Computed properties of FeCoPt2Pd2Ni2 (Pmmm)

This crystal was derived from FePtPdNi (Pmmm; itself made from Ni3Fe by substitution) by making a 1 + 1 superlattice of Fe and Co (001) planes ({100} on the underlying tetragonal axes).

How was it computed?
Structure relaxed by PBE in our DFT code. Also run on that structure: all-electron LDA (FLEUR). Relaxed separately: the machine-learned potential MACE-MPA-0.

Computing times, on virtual CPUs of a shared Intel Xeon (Granite Rapids) server
Method | k-points | One run
PBE (our DFT code) | 10×10×5 | 93 s on 6 CPUs
LDA (FLEUR) | 10×10×5 | not given
MACE-MPA-0 | n/a | under 1 s on 1 CPU
One run is the wall time to compute the 8-atom cell from scratch, at fixed geometry with those k-points, plus any analysis of its bands, orbitals and charges, which differs between methods.

Bulk FeCoPt2Pd2Ni2 (1 + 1 superlattice) was computed with parallel spins. At its relaxed geometry under PBE, the lower of two antiparallel starts ends about 25 meV per magnetic atom higher, and no other order was tried.

Where are the atoms?
The crystal is orthorhombic (Pmmm). Its primitive cell in extended XYZ format, in Å:
8
Lattice="3.6483 0 0 0 3.8341 0 0 0 7.7447" pbc="T T T"
Co 0 0 0
Fe 0 0 3.872
Ni 0 1.917 1.929
Ni 0 1.917 5.816
Pd 1.824 0 1.932
Pd 1.824 0 5.813
Pt 1.824 1.917 0
Pt 1.824 1.917 3.872

What does the calculation predict?
Property | Method and value
Formation energy (eV/atom) | PBE gives −0.075, MACE-MPA-0 gives −0.080
Spin moment per atom (μB) | PBE gives 1.04, LDA gives 0.99
Volume per atom (Å³) | PBE gives 13.54, MACE-MPA-0 gives 13.58
Bulk modulus (GPa) | MACE-MPA-0 gives 198

It has no band gap in PBE. Local-orbital PBEsol in the program CP2K has no result, as it didn't converge within the allowed steps. r2SCAN+rVV10 in our DFT code has no result, as it didn't converge within the allowed steps.

What is known of its stability?
At 0 K, MACE-MPA-0 finds no imaginary vibration in a supercell of 32 atoms.